LaLuW3O12 (Cc)

LaLuW3O12 was derived from La2W3O12 (C2/c) by replacing 50% of the La by Lu in an ordered pattern.

How was it computed?
Structure relaxed by r2SCAN in the program VASP. Also run on that structure: the hybrid HSE06 (VASP).

Computing times, on virtual CPUs of a shared AMD EPYC server
Method | k-points | One run
r2SCAN (VASP) | 3×3×2 | 3.9 min on 16 CPUs
LAK (VASP) | 3×3×2 | 7.6 min on 8 CPUs
B1WC (VASP) | 2×2×1 | 10 min on 16 CPUs
HSE06 (VASP) | 2×2×1 | 11 min on 16 CPUs
One run is the wall time to compute the 34-atom cell from scratch, at fixed geometry with those k-points, plus any analysis of its bands, orbitals and charges, which differs between methods.

Spin-orbit coupling is left out of the properties listed below, though the crystal holds W. Optical values are for the mean permittivity over polarisations, from direct transitions, broadened by 0.1 eV or more, and lack excitons, local fields and phonons. They have a k-mesh of their own (4×4×4), which can leave them a few per cent off. For HSE06 they come from the transitions of r2SCAN, all moved by the difference between the direct gaps, which can jump by a few tenths of an eV where that gap changes its k-point or its bands. The onset of absorption is not the band gap. In tests on known crystals, it was typically 23% too low in PBEsol and 8% too low in r2SCAN, but 9% too high with the hybrid HSE06.

Where are the atoms?
The crystal is monoclinic, Cc (No. 9), with a = 7.735 Å, b = 11.555 Å, c = 11.411 Å, β = 109.5°. Its sites are O 4a (0.027, 0.0494, 0.3962), 4a (0.000, 0.0321, 0.1147), 4a (0.071, 0.2913, 0.4615), 4a (0.422, 0.1900, 0.5428), 4a (0.114, 0.2182, 0.9296), 4a (0.389, 0.2934, 0.0785), 4a (0.128, 0.5329, 0.4393), 4a (0.355, 0.0372, 0.0604), 4a (0.191, 0.2126, 0.2646), 4a (0.301, 0.7035, 0.2080), 4a (0.228, 0.4409, 0.1966), 4a (0.275, 0.0850, 0.8009); Lu 4a (0.176, 0.1286, 0.5940); La 4a (0.321, 0.3742, 0.4072); W 4a (0.003, 0.1186, 0.2485), 4a (0.153, 0.3608, 0.0535), 4a (0.345, 0.1489, 0.9537).

What does the calculation predict?
Band gap (eV): r2SCAN gives 4.12, HSE06 gives 5.20
Formation energy (eV/atom): r2SCAN gives −2.846
Volume per atom (Å³): r2SCAN gives 14.13
Onset of strong absorption (10 per μm), in eV: r2SCAN gives 4.44, HSE06 gives 5.47

In r2SCAN the gap is indirect; the valence edge is mainly O p; the conduction edge is mainly W d.

What is known of its stability?
At 0 K, the machine-learned potential PET-OMAD-S finds no imaginary vibration at the zone centre. Its r2SCAN energy of mixing from La2W3O12 and Lu2W3O12 in the C2/c structure is +10 meV/atom.